Computed properties of MgCdZn2S4 (I-42m)

The starting structure is a calculated one from the Alexandria database (agm004872494).

Structure relaxed by HSE06 in the program VASP. Also run on that structure: SCAN+rVV10 (VASP). Relaxed separately: r2SCAN (VASP) and the machine-learned potential PET-OMAD-S.

Computing times, on virtual CPUs of a shared Intel Xeon server
Method | k-points | One run
HSE06 (VASP) | 3×3×3 | not given
r2SCAN (VASP) | 7×7×7 | not given
SCAN+rVV10 (VASP) | 7×7×7 | not given
TASK (GPAW) | 7×7×7 | 8 min on 2 CPUs
r2SCANh (VASP) | 3×3×3 | not given
PET-OMAD-S | n/a | under 1 s on 1 CPU
One run is the wall time to compute the 8-atom cell from scratch, at fixed geometry with those k-points, plus any analysis of its bands, orbitals and charges, which differs between methods. Semilocal runs correct the energies, forces and stresses of HSE06 (VASP) and r2SCANh (VASP) for a coarse k-mesh, and a single run's time leaves them out.

The formation energy's elemental references include the S8 molecule. SCAN+rVV10 is the meta-GGA SCAN with nonlocal correlation for dispersion forces. SCAN+rVV10 typically makes a semiconductor's gap 0.8 eV too narrow. The HSE06 k-mesh is coarse, which can put its gap about 0.05 eV off.

data_MgCdZn2S4
_symmetry_space_group_name_H-M 'I-42m'
_symmetry_Int_Tables_number 121
_cell_length_a 5.575
_cell_length_b 5.575
_cell_length_c 11.281
_cell_angle_alpha 90
_cell_angle_beta 90
_cell_angle_gamma 90
loop_
_atom_site_label
_atom_site_fract_x
_atom_site_fract_y
_atom_site_fract_z
Mg1 0 0 0
S1 0.2577 0.2577 0.3661
Zn1 0 0.5 0.25
Cd1 0 0 0.5

Mg has 4 S at 2.43 Å; Zn has 4 S at 2.37 Å; Cd has 4 S at 2.53 Å.

Property | HSE06 | r2SCAN | PET-OMAD-S | SCAN+rVV10
Band gap (eV) | 3.19 | 2.62 | n/a | 2.50
Formation energy (eV/atom) | −1.030 | −1.088 | −0.915 | n/a
Volume per atom (Å³) | 21.91 | 21.66 | 21.32 | n/a
Bulk modulus (GPa) | n/a | n/a | 66 | n/a
Harmonic-mean electron mass (m_e) | 0.212 | 0.213 | n/a | 0.206
Harmonic-mean hole mass (m_e) | 0.48 | 0.49 | n/a | 0.47
Shear modulus (GPa) | n/a | n/a | 24 | n/a

In HSE06 the gap is direct; the valence edge is mainly S p; the conduction edge is mainly S s and Zn s.

At 0 K, PBEsol in the program VASP finds no imaginary vibration at the zone centre.